Relaxed structures: YCoIn5

A uniaxial stress strained YCoIn5 along [001]. Positive strain is tensile. The atoms and the rest of the lattice relaxed, so that the only stress is the imposed one.

YCoIn5 (P4/mmm), relaxed in r2SCAN (VASP):
{"group": "P4/mmm", "cell": {"a": 4.549, "c": 7.455}, "sites": [["Co", "1b", 0, 0, 0.5], ["In", "1c", 0.5, 0.5, 0], ["In", "4i", 0, 0.5, 0.3077], ["Y", "1a", 0, 0, 0]]}

YCoIn5 (P4/mmm), relaxed in PBEsol (GPAW):
{"group": "P4/mmm", "cell": {"a": 4.501, "c": 7.373}, "sites": [["Co", "1b", 0, 0, 0.5], ["In", "1c", 0.5, 0.5, 0], ["In", "4i", 0, 0.5, 0.3067], ["Y", "1a", 0, 0, 0]]}

YCoIn5 (P4/mmm), relaxed in LDA (VASP):
{"group": "P4/mmm", "cell": {"a": 4.457, "c": 7.314}, "sites": [["Co", "1b", 0, 0, 0.5], ["In", "1c", 0.5, 0.5, 0], ["In", "4i", 0, 0.5, 0.3066], ["Y", "1a", 0, 0, 0]]}

YCoIn5 (P4/mmm), relaxed in BLYP (SIESTA):
{"group": "P4/mmm", "cell": {"a": 4.705, "c": 7.713}, "sites": [["Co", "1b", 0, 0, 0.5], ["In", "1c", 0.5, 0.5, 0], ["In", "4i", 0, 0.5, 0.3069], ["Y", "1a", 0, 0, 0]]}

YCoIn5 (P4/mmm), +0.8% uniaxial strain along [001], relaxed in r2SCAN (VASP):
{"group": "P4/mmm", "cell": {"a": 4.54, "c": 7.514}, "sites": [["Co", "1b", 0, 0, 0.5], ["In", "1c", 0.5, 0.5, 0], ["In", "4i", 0, 0.5, 0.3082], ["Y", "1a", 0, 0, 0]]}

YCoIn5 (P4/mmm), +0.8% uniaxial strain along [001], relaxed in PBEsol (GPAW):
{"group": "P4/mmm", "cell": {"a": 4.491, "c": 7.432}, "sites": [["Co", "1b", 0, 0, 0.5], ["In", "1c", 0.5, 0.5, 0], ["In", "4i", 0, 0.5, 0.3072], ["Y", "1a", 0, 0, 0]]}

YCoIn5 (P4/mmm), +0.8% uniaxial strain along [001], relaxed in LDA (VASP):
{"group": "P4/mmm", "cell": {"a": 4.447, "c": 7.372}, "sites": [["Co", "1b", 0, 0, 0.5], ["In", "1c", 0.5, 0.5, 0], ["In", "4i", 0, 0.5, 0.3072], ["Y", "1a", 0, 0, 0]]}

YCoIn5 (P4/mmm), +0.8% uniaxial strain along [001], relaxed in BLYP (SIESTA):
{"group": "P4/mmm", "cell": {"a": 4.694, "c": 7.774}, "sites": [["Co", "1b", 0, 0, 0.5], ["In", "1c", 0.5, 0.5, 0], ["In", "4i", 0, 0.5, 0.3076], ["Y", "1a", 0, 0, 0]]}

YCoIn5 (P4/mmm), +1.6% uniaxial strain along [001], relaxed in r2SCAN (VASP):
{"group": "P4/mmm", "cell": {"a": 4.53, "c": 7.574}, "sites": [["Co", "1b", 0, 0, 0.5], ["In", "1c", 0.5, 0.5, 0], ["In", "4i", 0, 0.5, 0.3088], ["Y", "1a", 0, 0, 0]]}

YCoIn5 (P4/mmm), +1.6% uniaxial strain along [001], relaxed in PBEsol (GPAW):
{"group": "P4/mmm", "cell": {"a": 4.481, "c": 7.491}, "sites": [["Co", "1b", 0, 0, 0.5], ["In", "1c", 0.5, 0.5, 0], ["In", "4i", 0, 0.5, 0.3077], ["Y", "1a", 0, 0, 0]]}

YCoIn5 (P4/mmm), +1.6% uniaxial strain along [001], relaxed in LDA (VASP):
{"group": "P4/mmm", "cell": {"a": 4.438, "c": 7.43}, "sites": [["Co", "1b", 0, 0, 0.5], ["In", "1c", 0.5, 0.5, 0], ["In", "4i", 0, 0.5, 0.3077], ["Y", "1a", 0, 0, 0]]}

YCoIn5 (P4/mmm), +1.6% uniaxial strain along [001], relaxed in BLYP (SIESTA):
{"group": "P4/mmm", "cell": {"a": 4.684, "c": 7.836}, "sites": [["Co", "1b", 0, 0, 0.5], ["In", "1c", 0.5, 0.5, 0], ["In", "4i", 0, 0.5, 0.3082], ["Y", "1a", 0, 0, 0]]}

YCoIn5 (P4/mmm), +2.4% uniaxial strain along [001], relaxed in r2SCAN (VASP):
{"group": "P4/mmm", "cell": {"a": 4.522, "c": 7.633}, "sites": [["Co", "1b", 0, 0, 0.5], ["In", "1c", 0.5, 0.5, 0], ["In", "4i", 0, 0.5, 0.3093], ["Y", "1a", 0, 0, 0]]}

YCoIn5 (P4/mmm), +2.4% uniaxial strain along [001], relaxed in PBEsol (GPAW):
{"group": "P4/mmm", "cell": {"a": 4.473, "c": 7.55}, "sites": [["Co", "1b", 0, 0, 0.5], ["In", "1c", 0.5, 0.5, 0], ["In", "4i", 0, 0.5, 0.3082], ["Y", "1a", 0, 0, 0]]}

YCoIn5 (P4/mmm), +2.4% uniaxial strain along [001], relaxed in LDA (VASP):
{"group": "P4/mmm", "cell": {"a": 4.429, "c": 7.489}, "sites": [["Co", "1b", 0, 0, 0.5], ["In", "1c", 0.5, 0.5, 0], ["In", "4i", 0, 0.5, 0.3082], ["Y", "1a", 0, 0, 0]]}

YCoIn5 (P4/mmm), +2.4% uniaxial strain along [001], relaxed in BLYP (SIESTA):
{"group": "P4/mmm", "cell": {"a": 4.674, "c": 7.898}, "sites": [["Co", "1b", 0, 0, 0.5], ["In", "1c", 0.5, 0.5, 0], ["In", "4i", 0, 0.5, 0.3087], ["Y", "1a", 0, 0, 0]]}

YCoIn5 (P4/mmm), +2.4% uniaxial strain along [001], other dimensions held, relaxed in r2SCAN (VASP):
{"group": "P4/mmm", "cell": {"a": 4.55, "c": 7.633}, "sites": [["Co", "1b", 0, 0, 0.5], ["In", "1c", 0.5, 0.5, 0], ["In", "4i", 0, 0.5, 0.3094], ["Y", "1a", 0, 0, 0]]}

YCoIn5 (P4/mmm), +2.4% uniaxial strain along [001], other dimensions held, relaxed in PBEsol (GPAW):
{"group": "P4/mmm", "cell": {"a": 4.501, "c": 7.55}, "sites": [["Co", "1b", 0, 0, 0.5], ["In", "1c", 0.5, 0.5, 0], ["In", "4i", 0, 0.5, 0.3083], ["Y", "1a", 0, 0, 0]]}

YCoIn5 (P4/mmm), +2.4% uniaxial strain along [001], other dimensions held, relaxed in LDA (VASP):
{"group": "P4/mmm", "cell": {"a": 4.457, "c": 7.489}, "sites": [["Co", "1b", 0, 0, 0.5], ["In", "1c", 0.5, 0.5, 0], ["In", "4i", 0, 0.5, 0.3083], ["Y", "1a", 0, 0, 0]]}

YCoIn5 (P4/mmm), +2.4% uniaxial strain along [001], other dimensions held, relaxed in BLYP (SIESTA):
{"group": "P4/mmm", "cell": {"a": 4.704, "c": 7.898}, "sites": [["Co", "1b", 0, 0, 0.5], ["In", "1c", 0.5, 0.5, 0], ["In", "4i", 0, 0.5, 0.3087], ["Y", "1a", 0, 0, 0]]}
